Relaxed structures: Ni4GeSi3

In Ni4GeSi3, one Ge atom in 4 was replaced by Al or Sb. All runs used one cell of 32 atoms, in which the atoms and the lattice relaxed.

Al substituting for Ge in Ni4GeSi3 (R3), 1 in 4, relaxed in PBEsol:
{"group": "R3", "cell": {"a": 12.69, "c": 7.887}, "sites": [["Al", "3a", 0, 0, 0.6523], ["Ge", "9b", 0.0006, 0.5005, 0.6524], ["Ni", "3a", 0, 0, 0.345], ["Ni", "9b", 0.0004, 0.5007, 0.3462], ["Ni", "9b", 0.0126, 0.1303, 0.8879], ["Ni", "9b", 0.0129, 0.633, 0.8848], ["Ni", "9b", 0.0363, 0.2155, 0.219], ["Ni", "9b", 0.1781, 0.463, 0.2181], ["Si", "9b", 0.0511, 0.8545, 0.4503], ["Si", "9b", 0.0539, 0.354, 0.448], ["Si", "9b", 0.1344, 0.1143, 0.1158], ["Si", "9b", 0.1494, 0.6998, 0.4451]]}
